Relaxed structures: V2MoO8

A uniaxial stress strained V2MoO8 along [100]. Positive strain is tensile. The atoms and the rest of the lattice relaxed, so that the only stress is the imposed one.

V2MoO8 (Cmm2), -1% uniaxial strain along [100], relaxed in r2SCAN (doubtful: two programs disagree under PBEsol):
{"group": "Cmm2", "cell": {"a": 3.605, "b": 19.205, "c": 4.175}, "sites": [["Mo", "2a", 0, 0, 0.9789], ["O", "2a", 0, 0, 0.3836], ["O", "2b", 0, 0.5, 0.869], ["O", "4e", 0, 0.0977, 0.9037], ["O", "4e", 0, 0.1856, 0.3849], ["O", "4e", 0, 0.2907, 0.9206], ["V", "4e", 0, 0.1871, 0.0066]]}

V2MoO8 (Cmm2), -1% uniaxial strain along [100], relaxed in PBEsol (doubtful: two programs disagree under PBEsol):
{"group": "Cmm2", "cell": {"a": 3.612, "b": 19.211, "c": 4.102}, "sites": [["Mo", "2a", 0, 0, 0.0252], ["O", "2a", 0, 0, 0.6104], ["O", "2b", 0, 0.5, 0.1301], ["O", "4e", 0, 0.0977, 0.0949], ["O", "4e", 0, 0.1864, 0.6107], ["O", "4e", 0, 0.2907, 0.0824], ["V", "4e", 0, 0.1876, 0.9978]]}

V2MoO8 (Cmm2), +1% uniaxial strain along [100], relaxed in r2SCAN:
{"group": "Cmm2", "cell": {"a": 3.678, "b": 19.086, "c": 4.121}, "sites": [["Mo", "2a", 0, 0, 0.9793], ["O", "2a", 0, 0, 0.3903], ["O", "2b", 0, 0.5, 0.8895], ["O", "4e", 0, 0.098, 0.8983], ["O", "4e", 0, 0.1866, 0.3843], ["O", "4e", 0, 0.291, 0.9184], ["V", "4e", 0, 0.1882, 0.0009]]}

V2MoO8 (Cmm2), +1% uniaxial strain along [100], relaxed in PBEsol:
{"group": "Cmm2", "cell": {"a": 3.685, "b": 19.103, "c": 4.043}, "sites": [["Mo", "2a", 0, 0, 0.9736], ["O", "2a", 0, 0, 0.396], ["O", "2b", 0, 0.5, 0.8903], ["O", "4e", 0, 0.0981, 0.9004], ["O", "4e", 0, 0.1875, 0.3894], ["O", "4e", 0, 0.2911, 0.9155], ["V", "4e", 0, 0.1886, 0.9962]]}

V2MoO8 (Cmm2), +2% uniaxial strain along [100], relaxed in r2SCAN:
{"group": "Cmm2", "cell": {"a": 3.714, "b": 19.025, "c": 4.102}, "sites": [["Mo", "2a", 0, 0, 0.9794], ["O", "2a", 0, 0, 0.3927], ["O", "2b", 0, 0.5, 0.8985], ["O", "4e", 0, 0.0981, 0.8959], ["O", "4e", 0, 0.1871, 0.3839], ["O", "4e", 0, 0.2911, 0.9177], ["V", "4e", 0, 0.1887, 0.9987]]}

V2MoO8 (Cmm2), +2% uniaxial strain along [100], relaxed in PBEsol:
{"group": "Cmm2", "cell": {"a": 3.721, "b": 19.042, "c": 4.029}, "sites": [["Mo", "2a", 0, 0, 0.9734], ["O", "2a", 0, 0, 0.3978], ["O", "2b", 0, 0.5, 0.899], ["O", "4e", 0, 0.0982, 0.8981], ["O", "4e", 0, 0.1879, 0.3889], ["O", "4e", 0, 0.2913, 0.9151], ["V", "4e", 0, 0.1892, 0.9943]]}

V2MoO8 (Cmm2), +2% uniaxial strain along [100], other dimensions held, relaxed in r2SCAN:
{"group": "Cmm2", "cell": {"a": 3.714, "b": 19.146, "c": 4.144}, "sites": [["Mo", "2a", 0, 0, 0.9797], ["O", "2a", 0, 0, 0.3883], ["O", "2b", 0, 0.5, 0.8969], ["O", "4e", 0, 0.098, 0.8987], ["O", "4e", 0, 0.1867, 0.381], ["O", "4e", 0, 0.2908, 0.9193], ["V", "4e", 0, 0.1884, 0.9999]]}

V2MoO8 (Cmm2), +2% uniaxial strain along [100], other dimensions held, relaxed in PBEsol:
{"group": "Cmm2", "cell": {"a": 3.721, "b": 19.157, "c": 4.071}, "sites": [["Mo", "2a", 0, 0, 0.9744], ["O", "2a", 0, 0, 0.3938], ["O", "2b", 0, 0.5, 0.8978], ["O", "4e", 0, 0.0981, 0.9004], ["O", "4e", 0, 0.1875, 0.3857], ["O", "4e", 0, 0.2909, 0.9166], ["V", "4e", 0, 0.1888, 0.9956]]}
